Monoclinic HfZrSiGe from first principles

This crystal was modelled from HfTiSiGe (Pm; itself made from TiSi by substitution) by replacing Ti by Zr.

We optimised the atoms and lattice with plane-wave r2SCAN in VASP, keeping the symmetry. For comparison we relaxed it with the machine-learned potential PET-OMat-S.

Computing times, on virtual CPUs of a shared Intel Xeon server
Method | k-points | One run
r2SCAN (VASP) | 7×9×5 | not given
r2SCAN (GPAW) | 7×9×5 | 3.7 min on 8 CPUs
PET-OMat-S | n/a | under 1 s on 1 CPU
One run is the wall time to compute the 8-atom cell from scratch, at fixed geometry with those k-points, plus any analysis of its bands, orbitals and charges, which differs between methods.

The density of states is a broadened average over interpolated bands, and can be 20% or more from the value at the Fermi level itself.

data_HfZrSiGe
_symmetry_space_group_name_H-M 'P21/m'
_symmetry_Int_Tables_number 11
_cell_length_a 5.324
_cell_length_b 3.773
_cell_length_c 7.56
_cell_angle_alpha 90
_cell_angle_beta 110.49
_cell_angle_gamma 90
loop_
_atom_site_label
_atom_site_fract_x
_atom_site_fract_y
_atom_site_fract_z
Si1 0.1569 0.75 0.0385
Zr1 0.2832 0.25 0.314
Ge1 0.1752 0.75 0.5469
Hf1 0.2954 0.25 0.8318

Property | Method and value
Formation energy (eV/atom) | r2SCAN gives −0.847, PET-OMat-S gives −0.798
Volume per atom (Å³) | r2SCAN gives 17.78, PET-OMat-S gives 18.07
Bulk modulus (GPa) | PET-OMat-S gives 130
Density of states at E_F (states/eV per atom) | r2SCAN gives 0.29

It has no band gap in r2SCAN, and the states at the Fermi level are mainly Zr d and Hf d.

At 0 K, PET-OMat-S finds no imaginary vibration in a supercell of 32 atoms.